Relaxed structures: TiGeSi

The outermost plane of Ge on both faces of a (001) film of TiGeSi was replaced by C, V or Pd. The film has 12 atoms in its cell. They relaxed, at the in-plane lattice that an earlier step gave it.

A (001) film of TiGeSi, about 9 Å thick (on the ordered crystal's own axes), relaxed in PBEsol:
12
Lattice="4.839 -0.0006 0 -2.3858 4.21 0 0 0 19.465" pbc="T T F"
Ge 3.094 1.688 6.322
Ti 0.649 3.118 6.548
Si 0.62 0.46 6.591
Ge 3.047 0.382 8.625
Ti 3.054 3.129 8.602
Si 0.643 1.721 8.681
Si 1.803 2.475 10.784
Ge -0.602 3.814 10.84
Ti 4.231 1.067 10.863
Ti 1.796 1.078 12.917
Si 1.825 3.736 12.874
Ge -0.648 2.508 13.143

A (001) film of TiGeSi, about 9 Å thick (on the ordered crystal's own axes), with C for the outermost Ge, relaxed in PBEsol:
12
Lattice="4.839 -0.0006 0 -2.3858 4.21 0 0 0 19.8219" pbc="T T F"
Si -0.182 1.1 6.171
Ti 2.152 0.31 6.748
C -0.863 2.539 7.123
Si 0.567 1.765 8.451
Ti 2.953 3.082 8.755
Ge 3.145 0.299 8.97
Ge -0.699 3.897 10.851
Ti -0.507 1.114 11.067
Si 1.878 2.431 11.371
C 3.308 1.657 12.699
Ti 0.293 3.886 13.074
Si 2.627 3.096 13.651

A (001) film of TiGeSi, about 9 Å thick (on the ordered crystal's own axes), with V for the outermost Ge, relaxed in PBEsol:
12
Lattice="4.839 -0.0006 0 -2.3858 4.21 0 0 0 19.8219" pbc="T T F"
Si 4.798 0.054 6.413
Ti 0.097 3.048 6.703
V 2.026 1.455 6.867
Ge 3.091 0.394 8.797
Ti 3.062 3.118 8.808
Si 0.592 1.783 8.85
Ti 4.222 1.077 11.014
Si 1.854 2.413 10.971
Ge -0.646 3.802 11.025
V 0.419 2.741 12.955
Ti 2.348 1.148 13.119
Si 2.487 4.141 13.409

A (001) film of TiGeSi, about 9 Å thick (on the ordered crystal's own axes), with Pd for the outermost Ge, relaxed in PBEsol:
12
Lattice="4.839 -0.0006 0 -2.3858 4.21 0 0 0 19.8219" pbc="T T F"
Pd 3.035 1.697 6.498
Si 0.565 0.405 6.664
Ti 0.611 3.084 6.769
Ge 3.081 0.349 8.779
Si 0.669 1.661 8.841
Ti 3.072 3.095 8.826
Ti 4.212 1.1 10.996
Si 1.776 2.535 10.981
Ge -0.636 3.847 11.042
Ti 1.835 1.112 13.053
Si 1.88 3.791 13.158
Pd -0.589 2.499 13.324
